Relaxed structures: In2GaAsSb2

In In2GaAsSb2, one As atom in 4 was replaced by P, Se or Sn. All runs used one cell of 24 atoms, in which the atoms and the lattice relaxed.

P substituting for As in In2GaAsSb2 (Pmn21), 1 in 4, relaxed in PBEsol (VASP):
24
Lattice="4.394 -0.0011 6.2177 -4.394 -0.0011 6.2177 0 -13.2103 0.0023" pbc="T T T"
In 0.049 -5.583 0.182
In 2.197 -7.56 3.23
In -2.197 -7.612 3.256
Sb 0.004 -3.46 4.529
Sb 0.001 -11.938 4.719
As 0.002 -7.678 4.758
Ga 0.003 -9.707 6.144
In 0.003 -1.149 6.126
In -0.049 -5.584 6.4
Sb -2.197 -9.752 7.64
Sb 2.197 -9.765 7.64
Sb -2.197 -1.308 7.827
Sb 2.197 -1.279 7.831
P -2.197 -5.511 7.869
As 2.197 -5.509 7.858
In -2.197 -12.079 9.231
In 2.197 -12.07 9.239
Ga -2.197 -3.57 9.232
Ga 2.197 -3.502 9.265
Sb -0.004 -3.461 10.746
Sb -0.001 -11.939 10.937
As -0.002 -7.679 10.976
In -0.003 -1.15 12.344
Ga -0.003 -9.708 12.362

Se substituting for As in In2GaAsSb2 (Pmn21), 1 in 4, relaxed in PBEsol (VASP):
24
Lattice="4.4176 -0.0036 6.2497 -4.4176 -0.0036 6.2497 0 -13.3943 0.0077" pbc="T T T"
In -2.209 -7.757 3.249
In 2.209 -7.829 3.296
Sb -0.016 -3.47 4.566
Sb 0.008 -12.105 4.752
As -0.012 -7.821 4.787
Ga 0.014 -9.865 6.183
In 0.013 -1.139 6.169
In 0.09 -5.668 6.336
In 4.328 -5.668 6.336
Sb -2.209 -9.935 7.662
Sb 2.209 -9.932 7.691
Sb -2.209 -1.288 7.849
Se -2.209 -5.592 7.919
Sb 2.209 -1.277 7.877
As 2.209 -5.587 7.955
In -2.209 -12.248 9.292
In 2.209 -12.242 9.317
Ga -2.209 -3.48 9.346
Ga 2.209 -3.515 9.295
Sb 0.016 -3.474 10.816
Sb -0.008 -12.109 11.002
As 0.012 -7.825 11.036
Ga -0.014 -9.869 12.433
In -0.013 -1.142 12.419

Sn substituting for As in In2GaAsSb2 (Pmn21), 1 in 4, relaxed in PBEsol (VASP):
24
Lattice="4.4223 -0.0158 6.3269 -4.4223 -0.0158 6.3269 0 -13.2494 0.0335" pbc="T T T"
In -2.211 -7.653 3.315
In 2.211 -7.679 3.37
Sb 0.003 -3.446 4.614
Sb -0.013 -12.005 4.843
As 0.003 -7.806 4.841
Ga -0.015 -9.779 6.303
In -0.012 -1.165 6.263
In 0.053 -5.648 6.412
In 4.369 -5.648 6.412
Sb -2.211 -9.832 7.806
Sb 2.211 -9.835 7.79
As 2.211 -5.561 7.99
Sn -2.211 -5.515 8.005
Sb 2.211 -1.306 7.962
Sb -2.211 -1.207 7.983
In 2.211 -12.132 9.425
Ga 2.211 -3.539 9.418
In -2.211 -12.066 9.478
Ga -2.211 -3.365 9.48
Sb -0.003 -3.461 10.94
Sb 0.013 -12.021 11.17
As -0.003 -7.822 11.168
Ga 0.015 -9.795 12.63
In 0.012 -1.181 12.59
